Relaxed structures: Rb2CdZn2S4

Films of Rb2CdZn2S4 with (010) faces were cut to different thicknesses. Each has the bulk's composition, and bare surfaces. Indices refer to the conventional cell of the ordered crystal (C2/m). The in-plane lattice was held at the bulk's, and all atoms relaxed.

Rb2CdZn2S4 (C2/m), relaxed in r2SCAN+D4:
{"group": "C2/m", "cell": {"a": 15.586, "b": 3.88, "c": 7.556, "beta": 108.49}, "sites": [["Cd", "2a", 0, 0, 0], ["Rb", "4i", 0.1249, 0, 0.5325], ["S", "4i", 0.0272, 0.5, 0.7839], ["S", "4i", 0.2123, 0, 0.1738], ["Zn", "4i", 0.1726, 0.5, 0.9848]]}

The (010) surface of Rb2CdZn2S4 (C2/m), 3.9 Å film, relaxed in HSE06:
18
Lattice="15.261 0.0182 0 -1.3011 7.4941 0 0 0 14.9309" pbc="T T F"
Rb 12.273 2.271 5.484
Rb 1.687 5.241 5.484
S 0.381 2.268 5.728
S 13.579 5.244 5.728
Cd 0 0 6.152
Zn 2.294 2.075 6.873
Zn 11.666 5.437 6.873
S 3.913 3.653 7.204
S 10.047 3.859 7.204
S 3.067 0.103 7.727
S 10.893 7.409 7.727
Zn 4.686 1.681 8.058
Zn 9.274 5.831 8.058
Cd 6.98 3.756 8.779
S 6.599 1.488 9.203
S 7.361 6.024 9.203
Rb 9.968 1.503 9.447
Rb 3.992 6.009 9.447

The (010) surface of Rb2CdZn2S4 (C2/m), 3.9 Å film, relaxed in PBEsol:
18
Lattice="14.9428 0.0003 0 -1.2826 7.3789 0 0 0 14.9309" pbc="T T F"
Rb 12.003 2.2 5.502
Rb 1.657 5.179 5.502
S 0.334 2.265 5.782
S 13.327 5.114 5.782
Cd 0 0 6.271
Zn 2.248 2.061 6.877
Zn 11.412 5.318 6.877
S 3.891 3.603 7.162
S 9.769 3.776 7.162
S 2.939 0.087 7.769
S 10.721 7.293 7.769
Zn 4.582 1.628 8.054
Zn 9.078 5.751 8.054
Cd 6.83 3.69 8.66
S 6.497 1.424 9.148
S 7.164 5.955 9.148
Rb 9.77 1.49 9.429
Rb 3.89 5.889 9.429

The (010) surface of Rb2CdZn2S4 (C2/m), 3.9 Å film, relaxed in r2SCAN:
18
Lattice="15.1121 -0.0077 0 -1.3011 7.4779 0 0 0 14.9309" pbc="T T F"
Rb 12.172 2.226 5.482
Rb 1.639 5.245 5.482
S 0.379 2.256 5.756
S 13.432 5.215 5.756
Cd 0 0 6.352
Zn 2.3 2.085 6.845
Zn 11.511 5.385 6.845
S 3.946 3.63 7.149
S 9.865 3.84 7.149
S 2.96 0.105 7.781
S 10.851 7.365 7.781
Zn 4.605 1.65 8.085
Zn 9.206 5.82 8.085
Cd 6.906 3.735 8.579
S 6.526 1.479 9.175
S 7.285 5.991 9.175
Rb 9.845 1.502 9.449
Rb 3.966 5.968 9.449

The (010) surface of Rb2CdZn2S4 (C2/m), 3.9 Å film, relaxed in r2SCAN+D4:
18
Lattice="15.0121 -0.0277 0 -1.3023 7.4425 0 0 0 14.9309" pbc="T T F"
Rb 12.101 2.179 5.478
Rb 1.609 5.236 5.478
S 0.383 2.232 5.746
S 13.326 5.182 5.746
Cd 0 0 6.494
Zn 2.306 2.082 6.817
Zn 11.404 5.332 6.817
S 3.975 3.607 7.106
S 9.735 3.807 7.106
S 2.88 0.1 7.825
S 10.83 7.315 7.825
Zn 4.549 1.625 8.114
Zn 9.161 5.79 8.114
Cd 6.855 3.707 8.436
S 6.471 1.475 9.185
S 7.238 5.94 9.185
Rb 9.766 1.501 9.453
Rb 3.944 5.914 9.453

The (010) surface of Rb2CdZn2S4 (C2/m), 5.8 Å film, relaxed in HSE06:
27
Lattice="15.261 0.0182 0 -1.3011 7.4941 0 0 0 16.8614" pbc="T T F"
Rb 9.788 1.173 6.152
Rb 4.172 6.339 6.152
S 4.558 2.986 6.298
S 9.401 4.527 6.298
S 0.533 1.826 6.534
S 13.427 5.686 6.534
Zn 2.657 1.678 6.815
Cd 6.98 3.756 6.847
Zn 11.303 5.834 6.815
Cd 0 0 8.431
S 3.591 0.142 8.431
S 7.406 1.74 8.431
Zn 5.078 1.987 8.431
Rb 13.152 2.941 8.431
Rb 0.808 4.572 8.431
Zn 8.882 5.526 8.431
S 6.554 5.772 8.431
S 10.368 7.37 8.431
Zn 2.657 1.678 10.046
Cd 6.98 3.756 10.014
Zn 11.303 5.834 10.046
S 0.533 1.826 10.327
S 13.427 5.686 10.327
S 4.558 2.986 10.564
S 9.401 4.527 10.564
Rb 9.788 1.173 10.709
Rb 4.172 6.339 10.709

The (010) surface of Rb2CdZn2S4 (C2/m), 5.8 Å film, relaxed in PBEsol:
27
Lattice="14.9428 0.0003 0 -1.2826 7.3789 0 0 0 16.8614" pbc="T T F"
Rb 9.517 0.969 6.232
Rb 4.143 6.41 6.232
S 4.375 3.073 6.33
S 9.285 4.307 6.33
S 0.445 1.815 6.527
S 13.216 5.564 6.527
Zn 2.549 1.689 6.84
Zn 11.111 5.69 6.84
Cd 6.83 3.69 6.854
Cd 0 0 8.431
S 3.457 0.17 8.431
S 7.155 1.648 8.431
Zn 4.861 2.081 8.431
Rb 12.843 2.87 8.431
Rb 0.818 4.51 8.431
Zn 8.8 5.298 8.431
S 6.505 5.731 8.431
S 10.203 7.209 8.431
Zn 2.549 1.689 10.022
Cd 6.83 3.69 10.007
Zn 11.111 5.69 10.022
S 0.445 1.815 10.335
S 13.216 5.564 10.335
S 4.375 3.073 10.531
S 9.285 4.307 10.531
Rb 9.517 0.969 10.629
Rb 4.143 6.41 10.629

The (010) surface of Rb2CdZn2S4 (C2/m), 5.8 Å film, relaxed in r2SCAN:
27
Lattice="15.1121 -0.0077 0 -1.3011 7.4779 0 0 0 16.8614" pbc="T T F"
Rb 9.645 1.003 6.189
Rb 4.166 6.467 6.189
S 4.438 3.069 6.323
S 9.374 4.401 6.323
S 0.473 1.833 6.518
S 13.338 5.637 6.518
Zn 2.582 1.705 6.82
Cd 6.906 3.735 6.836
Zn 11.229 5.765 6.82
Cd 0 0 8.431
S 3.499 0.184 8.431
S 7.251 1.697 8.431
Zn 4.942 2.065 8.431
Rb 12.988 2.898 8.431
Rb 0.823 4.572 8.431
Zn 8.869 5.406 8.431
S 6.56 5.773 8.431
S 10.312 7.286 8.431
Zn 2.582 1.705 10.041
Cd 6.906 3.735 10.025
Zn 11.229 5.765 10.041
S 0.473 1.833 10.343
S 13.338 5.637 10.343
S 4.438 3.069 10.538
S 9.374 4.401 10.538
Rb 9.645 1.003 10.672
Rb 4.166 6.467 10.672

The (010) surface of Rb2CdZn2S4 (C2/m), 5.8 Å film, relaxed in r2SCAN+D4:
27
Lattice="15.0121 -0.0277 0 -1.3023 7.4425 0 0 0 16.8614" pbc="T T F"
Rb 9.599 0.992 6.17
Rb 4.111 6.423 6.17
S 4.393 3.046 6.322
S 9.317 4.369 6.322
S 0.438 1.832 6.516
S 13.272 5.583 6.516
Zn 2.543 1.685 6.818
Cd 6.855 3.707 6.837
Zn 11.167 5.73 6.818
Cd 0 0 8.431
S 3.46 0.166 8.431
S 7.209 1.673 8.431
Zn 4.902 2.04 8.431
Rb 12.885 2.873 8.431
Rb 0.825 4.542 8.431
Zn 8.808 5.375 8.431
S 6.501 5.741 8.431
S 10.25 7.248 8.431
Zn 2.543 1.685 10.043
Cd 6.855 3.707 10.025
Zn 11.167 5.73 10.043
S 0.438 1.832 10.345
S 13.272 5.583 10.345
S 4.393 3.046 10.54
S 9.317 4.369 10.54
Rb 9.599 0.992 10.691
Rb 4.111 6.423 10.691

The (010) surface of Rb2CdZn2S4 (C2/m), 7.7 Å film, relaxed in HSE06:
36
Lattice="15.261 0.0182 0 -1.3011 7.4941 0 0 0 18.792" pbc="T T F"
S 0.745 1.787 6.063
S 13.215 5.725 6.063
S 4.522 3.345 6.519
S 9.438 4.168 6.519
Zn 2.823 1.763 6.706
Zn 11.137 5.749 6.706
Rb 9.352 0.863 6.913
Rb 4.608 6.65 6.913
Cd 6.98 3.756 7.29
Rb 12.975 2.825 7.471
Rb 0.985 4.687 7.471
Cd 0 0 7.708
S 3.428 0.295 8.44
S 10.532 7.217 8.44
Zn 4.788 2.307 8.713
Zn 9.172 5.206 8.713
S 7.03 1.86 8.989
S 6.93 5.652 8.989
S -0.05 1.896 9.803
S 14.01 5.616 9.803
Zn 2.192 1.449 10.079
Zn 11.768 6.063 10.079
S 3.552 3.461 10.352
S 10.408 4.051 10.352
Cd 6.98 3.756 11.084
Rb 9.266 0.949 11.321
Rb 4.694 6.563 11.321
Cd 0 0 11.502
Rb 12.889 2.912 11.879
Rb 1.071 4.601 11.879
Zn 4.157 1.993 12.086
Zn 9.803 5.519 12.086
S 2.458 0.411 12.273
S 11.502 7.101 12.273
S 6.235 1.969 12.729
S 7.725 5.544 12.729

The (010) surface of Rb2CdZn2S4 (C2/m), 7.7 Å film, relaxed in PBEsol:
36
Lattice="14.9428 0.0003 0 -1.2826 7.3789 0 0 0 18.792" pbc="T T F"
S 0.649 1.783 6.158
S 13.012 5.596 6.158
S 4.38 3.284 6.5
S 9.28 4.095 6.5
Rb 9.195 0.802 6.834
Zn 2.714 1.71 6.773
Zn 10.946 5.669 6.773
Rb 4.465 6.577 6.834
Cd 6.83 3.69 7.22
Rb 12.661 2.801 7.656
Rb 0.999 4.578 7.656
Cd 0 0 7.833
S 3.339 0.252 8.484
S 10.322 7.127 8.484
Zn 4.676 2.275 8.673
Zn 8.984 5.104 8.673
S 6.897 1.795 8.908
S 6.763 5.584 8.908
S -0.067 1.895 9.884
S 13.728 5.484 9.884
Zn 2.154 1.414 10.119
Zn 11.506 5.965 10.119
S 3.491 3.437 10.308
S 10.169 3.942 10.308
Cd 6.83 3.69 10.959
Rb 9.112 0.889 11.136
Rb 4.548 6.491 11.136
Cd 0 0 11.572
Zn 4.116 1.979 12.019
Rb 12.578 2.888 11.958
Rb 1.083 4.491 11.958
Zn 9.544 5.4 12.019
S 2.45 0.406 12.292
S 11.21 6.974 12.292
S 6.181 1.907 12.634
S 7.479 5.473 12.634

The (010) surface of Rb2CdZn2S4 (C2/m), 7.7 Å film, relaxed in r2SCAN:
36
Lattice="15.1121 -0.0077 0 -1.3011 7.4779 0 0 0 18.792" pbc="T T F"
S 0.688 1.795 6.105
S 13.123 5.675 6.105
S 4.436 3.308 6.501
S 9.375 4.162 6.501
Zn 2.752 1.737 6.742
Zn 11.059 5.733 6.742
Rb 9.291 0.814 6.827
Rb 4.52 6.656 6.827
Cd 6.906 3.735 7.24
Rb 12.807 2.825 7.597
Rb 1.004 4.645 7.597
Cd 0 0 7.776
S 3.369 0.275 8.469
S 10.443 7.195 8.469
Zn 4.73 2.29 8.682
Zn 9.081 5.18 8.682
S 6.96 1.823 8.927
S 6.851 5.647 8.927
S -0.055 1.912 9.865
S 13.866 5.558 9.865
Zn 2.175 1.445 10.11
Zn 11.636 6.025 10.11
S 3.537 3.46 10.323
S 10.274 4.01 10.323
Cd 6.906 3.735 11.016
Rb 9.211 0.902 11.195
Rb 4.6 6.568 11.195
Cd 0 0 11.552
Rb 12.727 2.913 11.965
Rb 1.085 4.557 11.965
Zn 4.154 1.998 12.05
Zn 9.657 5.472 12.05
S 2.469 0.427 12.291
S 11.342 7.043 12.291
S 6.218 1.94 12.687
S 7.593 5.53 12.687

The (010) surface of Rb2CdZn2S4 (C2/m), 7.7 Å film, relaxed in r2SCAN+D4:
36
Lattice="15.0121 -0.0277 0 -1.3023 7.4425 0 0 0 18.792" pbc="T T F"
S 0.639 1.801 6.131
S 13.071 5.614 6.131
S 4.385 3.284 6.491
S 9.325 4.131 6.491
Zn 2.705 1.714 6.745
Zn 11.005 5.701 6.745
Rb 9.245 0.785 6.789
Rb 4.465 6.63 6.789
Cd 6.855 3.707 7.212
Rb 12.701 2.808 7.659
Rb 1.009 4.607 7.659
Cd 0 0 7.81
S 3.333 0.258 8.475
S 10.377 7.157 8.475
Zn 4.692 2.275 8.668
Zn 9.017 5.14 8.668
S 6.918 1.794 8.894
S 6.792 5.621 8.894
S -0.063 1.913 9.898
S 13.773 5.501 9.898
Zn 2.162 1.433 10.124
Zn 11.547 5.982 10.124
S 3.522 3.449 10.317
S 10.188 3.965 10.317
Cd 6.855 3.707 10.982
Rb 9.166 0.872 11.133
Rb 4.543 6.543 11.133
Cd 0 0 11.58
Zn 4.15 1.994 12.046
Rb 12.622 2.895 12.003
Rb 1.088 4.52 12.003
Zn 9.56 5.421 12.046
S 2.47 0.423 12.301
S 11.24 6.991 12.301
S 6.216 1.907 12.661
S 7.494 5.508 12.661
